Ta3Hf2CrSb2 (Pm)

This crystal was built from Ta3Nb3Sb2 (Pmm2; itself made from Nb3Sb by substitution) by replacing Nb by Mn, then replacing 66.7% of the Mn by Hf in an ordered pattern, then replacing Mn by Cr.

How was it computed?
The DFT code relaxed the cell in PBE, with the DFT code's soft PAW datasets, plane waves to 420 eV, Gaussian smearing of 0.1 eV. A copy was also relaxed with the machine-learned potential SevenNet-0.

Computing times, on virtual CPUs of a shared Intel Xeon (Granite Rapids) server
Method | k-points | One run
PBE | 7×7×7 | 2 min on 8 CPUs
SevenNet-0 | n/a | under 1 s on 1 CPU
One run is the wall time to compute the 8-atom cell from scratch, at fixed geometry with those k-points, plus any analysis of its bands, orbitals and charges, which differs between methods.

The density of states is a broadened average over interpolated bands, and can be 20% or more from the value at the Fermi level itself. Bulk Ta3Hf2CrSb2 was computed with parallel spins. At its relaxed geometry under PBE, the lower of two antiparallel starts ends within 15 meV per magnetic atom, so the true order is left open.

What does the calculation predict?
Formation energy (eV/atom): PBE gives −0.029, SevenNet-0 gives −0.048
Spin moment per atom (μB): PBE gives 0.13
Volume per atom (Å³): PBE gives 18.87, SevenNet-0 gives 18.98
Bulk modulus (GPa): SevenNet-0 gives 156
Density of states at E_F (states/eV per atom): PBE gives 0.83

It has no band gap in PBE, and the states at the Fermi level are mainly Ta d, Cr d and Hf d.

What is known of its stability?
At 0 K, SevenNet-0 finds no imaginary vibration in a supercell of 64 atoms.

Where are the atoms?
data_Ta3Hf2CrSb2
_symmetry_space_group_name_H-M 'Pm'
_symmetry_Int_Tables_number 6
_cell_length_a 5.24
_cell_length_b 5.356
_cell_length_c 5.378
_cell_angle_alpha 90
_cell_angle_beta 90.03
_cell_angle_gamma 90
loop_
_atom_site_label
_atom_site_fract_x
_atom_site_fract_y
_atom_site_fract_z
Hf1 0.2517 0 0.5018
Cr1 0.7512 0 0.5072
Hf2 0.9981 0.5 0.2493
Sb1 0.9965 0 0.001
Sb2 0.5022 0.5 0.4979
Ta1 0.0039 0.5 0.7541
Ta2 0.4983 0.2533 0.9944